Relaxed structures: TiAl2

In TiAl2, one Ti atom in 8 was replaced by Li or Pd. All runs used one cell of 24 atoms, in which the atoms and the lattice relaxed.

TiAl2 (I41/amd), relaxed in BEEF-vdW (VASP):
{"group": "I4_1/amd", "origin": 2, "cell": {"a": 3.962, "c": 24.263}, "sites": [["Al", "8e", 0, 0.25, 0.125], ["Al", "8e", 0, 0.25, 0.2887], ["Ti", "8e", 0, 0.25, 0.797]]}

Li substituting for Ti in TiAl2 (I41/amd), 1 in 8, relaxed in r2SCAN (our DFT code):
24
Lattice="3.9645 3.9322 0 3.9632 -3.9309 0 -1.9822 -1.9661 -12.1045" pbc="T T T"
Ti 1.982 -1.965 -10.254
Ti 1.982 1.966 -10.168
Al 0 0 -10.02
Al 3.964 0.001 -10.015
Al 0.011 -1.964 -8.141
Al 3.952 -1.967 -8.141
Ti 1.973 -3.944 -7.938
Ti 1.99 0.013 -7.938
Al 1.982 -1.965 -6.053
Al 0 0 -6.066
Al 3.964 0.001 -6.019
Al 1.982 1.966 -6.045
Ti 1.943 0.002 -4.151
Ti 5.985 -0.001 -4.151
Al 3.963 -1.963 -3.966
Al 3.965 1.964 -3.966
Al 1.982 -1.965 -2.072
Al 1.982 1.966 -2.07
Ti 0 0 -1.892
Li 3.964 0.001 -1.947
Al 3.963 -1.961 -0.015
Al 1.975 -0.001 -0.002
Al 5.953 0.003 -0.002
Al 3.964 1.962 -0.015

Li substituting for Ti in TiAl2 (I41/amd), 1 in 8, relaxed in PBEsol (our DFT code):
24
Lattice="3.9505 3.9184 0 3.9493 -3.9173 0 -1.9752 -1.9592 -12.08" pbc="T T T"
Al -0.008 -1.961 -12.078
Al 3.957 -1.956 -12.078
Ti 1.975 -1.959 -10.234
Ti 1.975 1.959 -10.147
Al 0 0 -9.996
Al 3.95 0.001 -9.99
Al 0.012 -1.956 -8.127
Al 3.938 -1.961 -8.127
Ti 1.966 -3.931 -7.92
Ti 1.983 0.014 -7.92
Al 0 0 -6.056
Al 1.975 -1.959 -6.039
Al 3.95 0.001 -6.01
Al 1.975 1.959 -6.03
Ti 1.935 0.002 -4.146
Ti 5.965 -0.001 -4.146
Al 3.949 -1.958 -3.956
Al 3.951 1.959 -3.956
Al 1.975 -1.959 -2.071
Al 1.975 1.959 -2.069
Ti 0 0 -1.887
Li 3.95 0.001 -1.945
Al 3.95 -1.954 -0.017
Al 3.95 1.955 -0.017

Li substituting for Ti in TiAl2 (I41/amd), 1 in 8, relaxed in BEEF-vdW (VASP):
24
Lattice="3.9762 3.9453 0 3.9751 -3.9443 0 -1.9881 -1.9727 -12.1486" pbc="T T T"
Ti 1.988 -1.972 -10.293
Ti 1.988 1.973 -10.209
Al 0 0 -10.057
Al 3.976 0.001 -10.052
Al 0.011 -1.97 -8.17
Al 3.964 -1.974 -8.17
Ti 1.979 -3.957 -7.965
Ti 1.996 0.013 -7.965
Al 1.988 -1.972 -6.072
Al 0 0 -6.087
Al 1.988 1.973 -6.063
Al 3.976 0.001 -6.043
Ti 1.952 0.002 -4.164
Ti 6 -0.001 -4.164
Al 3.974 -1.968 -3.976
Al 3.977 1.969 -3.976
Al 1.988 -1.972 -2.077
Al 1.988 1.973 -2.075
Li 3.976 0.001 -1.958
Ti 0 0 -1.897
Al 3.975 -1.964 -0.022
Al 1.984 -0.001 -0.005
Al 5.968 0.002 -0.005
Al 3.976 1.965 -0.022

Li substituting for Ti in TiAl2 (I41/amd), 1 in 8, relaxed in HSE06 (our DFT code):
24
Lattice="3.967 3.9289 0 3.9642 -3.9261 0 -1.9835 -1.9645 -12.0923" pbc="T T T"
Al -0.014 -1.967 -12.087
Al 3.978 -1.959 -12.087
Ti 1.982 -1.963 -10.257
Ti 1.983 1.964 -10.144
Al 0 0 -10.004
Al 3.966 0.001 -9.997
Al 0.014 -1.962 -8.141
Al 3.95 -1.964 -8.141
Ti 1.976 -3.944 -7.933
Ti 1.989 0.018 -7.933
Al 1.982 -1.963 -6.051
Al 0 0 -6.062
Al 3.966 0.001 -6.01
Al 1.983 1.964 -6.042
Ti 1.937 0.003 -4.147
Ti 5.994 0 -4.147
Al 3.964 -1.955 -3.955
Al 3.967 1.958 -3.955
Al 1.982 -1.963 -2.082
Al 1.983 1.964 -2.081
Ti 0 0 -1.89
Li 3.966 0.001 -1.94
Al 3.965 -1.96 -0.011
Al 3.967 1.963 -0.011

Pd substituting for Ti in TiAl2 (I41/amd), 1 in 8, relaxed in r2SCAN (our DFT code):
24
Lattice="3.9643 3.9287 0 3.9638 -3.9282 0 -1.9821 -1.9643 -12.0466" pbc="T T T"
Ti 1.982 -1.964 -10.19
Ti 1.982 1.964 -10.122
Al 0 0 -9.988
Al 3.964 0 -9.985
Al 0.01 -1.963 -8.103
Al 3.954 -1.965 -8.103
Ti 1.978 -3.941 -7.907
Ti 1.986 0.012 -7.907
Al 1.982 -1.964 -6.016
Al 0 0 -6.034
Al 3.964 0 -5.99
Al 1.982 1.964 -6.01
Ti 1.928 0.002 -4.129
Ti 6 -0.001 -4.129
Al 3.963 -1.947 -3.926
Al 3.965 1.947 -3.926
Al 1.982 -1.964 -2.071
Al 1.982 1.964 -2.071
Ti 0 0 -1.89
Pd 3.964 0 -1.812
Al 3.966 -1.969 -0.036
Al 1.978 0.002 -0.042
Al 5.95 -0.001 -0.042
Al 3.962 1.97 -0.036

Pd substituting for Ti in TiAl2 (I41/amd), 1 in 8, relaxed in PBEsol (our DFT code):
24
Lattice="3.9508 3.9133 0 3.9504 -3.9129 0 -1.9754 -1.9567 -12.0235" pbc="T T T"
Ti 1.975 -1.956 -10.17
Ti 1.975 1.957 -10.102
Al 0 0 -9.963
Al 3.951 0 -9.96
Al 0.01 -1.956 -8.09
Al 3.94 -1.957 -8.09
Ti 1.971 -3.925 -7.889
Ti 1.979 0.013 -7.889
Al 1.975 -1.956 -6.001
Al 0 0 -6.024
Al 3.951 0 -5.979
Al 1.975 1.957 -5.994
Ti 1.917 0.002 -4.121
Ti 5.984 -0.002 -4.121
Al 3.95 -1.937 -3.913
Al 3.952 1.937 -3.913
Al 1.975 -1.956 -2.071
Al 1.975 1.957 -2.071
Ti 0 0 -1.884
Pd 3.951 0 -1.831
Al 3.952 -1.959 -0.039
Al 1.973 0.002 -0.039
Al 5.928 -0.001 -0.039
Al 3.949 1.96 -0.039

Pd substituting for Ti in TiAl2 (I41/amd), 1 in 8, relaxed in BEEF-vdW (VASP):
24
Lattice="3.979 3.9437 0 3.9786 -3.9433 0 -1.9895 -1.9719 -12.1178" pbc="T T T"
Ti 1.989 -1.972 -10.249
Ti 1.99 1.972 -10.176
Al 0 0 -10.042
Al 3.979 0 -10.039
Al 0.011 -1.971 -8.149
Al 3.968 -1.972 -8.149
Ti 1.985 -3.956 -7.951
Ti 1.993 0.012 -7.951
Al 1.989 -1.972 -6.052
Al 0 0 -6.074
Al 3.979 0 -6.027
Al 1.99 1.972 -6.045
Ti 1.933 0.002 -4.159
Ti 6.025 -0.002 -4.159
Al 3.977 -1.958 -3.957
Al 3.98 1.959 -3.957
Al 1.989 -1.972 -2.085
Al 1.99 1.972 -2.085
Ti 0 0 -1.897
Pd 3.979 0 -1.857
Al 3.98 -1.978 -0.03
Al 1.984 0.002 -0.03
Al 5.974 -0.001 -0.03
Al 3.977 1.978 -0.03

Pd substituting for Ti in TiAl2 (I41/amd), 1 in 8, relaxed in HSE06 (our DFT code):
24
Lattice="3.9647 3.9288 0 3.9638 -3.9279 0 -1.9823 -1.9644 -12.0356" pbc="T T T"
Ti 1.982 -1.964 -10.188
Ti 1.982 1.964 -10.099
Al 0 0 -9.971
Al 3.964 0 -9.967
Al 0.013 -1.963 -8.103
Al 3.951 -1.965 -8.103
Ti 1.98 -3.945 -7.905
Ti 1.984 0.017 -7.905
Al 1.982 -1.964 -6.018
Al 0 0 -6.033
Al 3.964 0 -5.985
Al 1.982 1.964 -6.01
Ti 1.927 0.002 -4.13
Ti 6.002 -0.002 -4.13
Al 3.963 -1.949 -3.922
Al 3.966 1.95 -3.922
Al 1.982 -1.964 -2.081
Al 1.982 1.964 -2.08
Ti 0 0 -1.888
Pd 3.964 0 -1.777
Al 3.966 -1.976 -0.032
Al 1.974 0.002 -0.038
Al 5.955 -0.001 -0.038
Al 3.962 1.977 -0.032
